Relaxed structures: W2SSe3

One point defect at a time was put into W2SSe3: Se vacancy (site 3 of 3); S-on-W antisite (next to 6 Se); S interstitial. The perfect cell has 24 atoms. Its lattice was held, and the atoms relaxed.

W2SSe3 (Pmn21), relaxed in PBE+D3(BJ) (GPAW):
{"group": "Pmn2_1", "cell": {"a": 3.245, "b": 12.664, "c": 5.615}, "sites": [["S", "2a", 0, 0.8796, 0.1663], ["Se", "2a", 0, 0.1354, 0.1673], ["Se", "2a", 0, 0.3658, 0.8321], ["Se", "2a", 0, 0.634, 0.8342], ["W", "2a", 0, 0.0001, 0.8334], ["W", "2a", 0, 0.4997, 0.1666]]}

A neutral Se vacancy (site 3 of 3) in W2SSe3 (Pmn21), 24-atom cell, relaxed in PBE+D3(BJ) (GPAW):
23
Lattice="-3.2451 0 -5.6152 3.2451 0 -5.6152 0 -12.6639 0" pbc="T T T"
Se 0 -8.097 -10.255
W 0 -0.005 -10.325
Se -1.654 -7.978 -7.476
Se 1.654 -7.978 -7.476
W -1.622 -0.014 -7.518
W 1.622 -0.014 -7.518
Se -1.622 -4.629 -7.447
Se 1.622 -4.629 -7.447
Se 0 -10.959 -6.581
S 0 -1.537 -6.578
W 0 -6.314 -6.519
Se 0 -4.636 -4.653
W 0 -0.014 -4.708
Se 0 -7.982 -4.608
S -1.62 -11.151 -3.77
S 1.62 -11.151 -3.77
W -1.707 -6.32 -3.759
W 1.707 -6.32 -3.759
Se -1.63 -1.73 -3.78
Se 1.63 -1.73 -3.78
Se 0 -10.96 -0.972
S 0 -1.533 -0.962
W 0 -6.323 -0.802

A neutral S-on-W antisite (next to 6 Se) in W2SSe3 (Pmn21), 24-atom cell, relaxed in PBE+D3(BJ) (GPAW):
24
Lattice="-3.2451 0 -5.6152 3.2451 0 -5.6152 0 -12.6639 0" pbc="T T T"
Se 0.007 -8.015 -10.404
Se 0.048 -4.662 -10.381
W -0.001 0 -10.318
Se -1.623 -7.92 -7.582
Se -1.623 -4.717 -7.58
W 1.623 -12.662 -7.508
W -1.623 -0.004 -7.528
Se 1.623 -8.369 -7.319
Se 1.623 -4.224 -7.138
W 0.196 -6.322 -6.653
Se -0.016 -10.957 -6.576
S -0.01 -1.514 -6.576
Se -0.007 -8.015 -4.789
Se -0.048 -4.662 -4.766
W 0.001 0 -4.702
W 1.623 -6.32 -3.913
S -1.623 -11.142 -3.764
S 1.623 -11.134 -3.774
Se -1.623 -1.714 -3.767
Se 1.623 -1.73 -3.781
S -1.623 -6.427 -2.987
Se 0.016 -10.957 -0.96
W -0.196 -6.322 -1.038
S 0.01 -1.514 -0.961

A neutral S interstitial in W2SSe3 (Pmn21), 24-atom cell, relaxed in PBE+D3(BJ) (GPAW):
25
Lattice="-3.2451 0 -5.6152 3.2451 0 -5.6152 0 -12.6639 0" pbc="T T T"
W 0.128 -0.166 -10.373
S 0.028 -7.334 -10.27
Se 0.016 -4.314 -10.278
Se -0.667 -9.391 -9.825
Se -1.639 -7.713 -7.464
Se 1.636 -7.74 -7.464
W -1.52 -0.155 -7.495
W 1.725 -0.098 -7.539
Se -1.601 -4.309 -7.435
Se 1.609 -4.317 -7.437
Se 0.093 -11.039 -6.605
S 0.12 -1.645 -6.606
W 0.002 -6.045 -6.524
W 0.065 -0.141 -4.757
Se 0.008 -4.325 -4.685
Se 0.004 -7.713 -4.627
S 1.704 -11.447 -3.778
S -1.523 -11.271 -3.813
Se -1.523 -1.822 -3.774
Se 1.708 -1.816 -3.792
W -1.585 -5.979 -3.69
W 1.601 -5.965 -3.693
Se 0.119 -11.07 -0.988
S 0.079 -1.659 -1.001
W 0.001 -5.985 -0.942
